Crystal record: La2PtGa (P4/mmm)

La2PtGa was derived from La2PdGa (P4/mmm) by replacing Pd by Pt.

The geometry is from r2SCAN (our DFT code, 500 eV cutoff) under symmetry constraints. Values from PBEsol (our DFT code) follow a separate relaxation.

Computing times, on virtual CPUs of a shared AMD EPYC server
Method | k-points | One run
r2SCAN (our DFT code) | 10×10×5 | 30 s on 1 CPU
r2SCAN (VASP) | 10×10×5 | not given
PBEsol (our DFT code) | 10×10×5 | 22 s on 1 CPU
TM (VASP) | 10×10×5 | not given
HSE06 (our DFT code) | 8×8×4 | 51 s on 2 CPUs
One run is the wall time to compute the 4-atom cell from scratch, at fixed geometry with those k-points, plus any analysis of its bands, orbitals and charges, which differs between methods.

The plasma energy is the unscreened one, from the bands' slopes on the Fermi surface, which was sampled on a fine grid of its own, and not on the k-mesh. It is not the plasmon's energy, which is shifted by transitions between bands. Among metals that have been measured, Drude fits to optical data mostly come within 10% of such values for simple and noble metals. They are up to about 40% lower for transition metals and their compounds, and lower still for strongly correlated ones. The mean over directions is a root mean square. Spin-orbit coupling can matter with Pt: in tests on metals with 5d elements, it lowered the plasma energy by 5% typically and 17% at most. The product ρλ of resistivity and mean free path follows from the Fermi surface alone, which was sampled on a fine grid of its own, and not on the k-mesh. It assumes one mean free path λ for all electrons, and gives neither ρ nor λ by itself. The smaller it is, the less resistivity a thin film's or wire's surfaces add. As a guide to real films it is rough: among metals that have been measured, fits to resistivity against thickness match it for some, and are larger for most, at times tenfold. The mean over directions is a harmonic one. Spin-orbit coupling can matter with Pt: in tests on W and Pt, it raised ρλ by 10 to 25%.

Tetragonal, P4/mmm (No. 123), with a = 3.697 Å, c = 7.522 Å
Ga 1d (1/2, 1/2, 1/2)
Pt 1c (1/2, 1/2, 0)
La 2g (0, 0, 0.236)

Formation energy (eV/atom): r2SCAN gives −0.868, PBEsol gives −0.764
Volume per atom (Å³): r2SCAN gives 25.70, PBEsol gives 24.59
Drude plasma energy (mean over directions), in eV: r2SCAN gives 3.88, PBEsol gives 4.10
Resistivity times mean free path, ρλ (mean over directions), in 10⁻¹⁶ Ω m²: r2SCAN gives 17.7, PBEsol gives 15.8

It has no band gap in r2SCAN. It has none in HSE06 either. rSCAN in the program GPAW has no result, as it didn't converge within the allowed steps.

At 0 K, PBEsol finds an imaginary vibration in a supercell of 128 atoms, which may only come from too few k-points.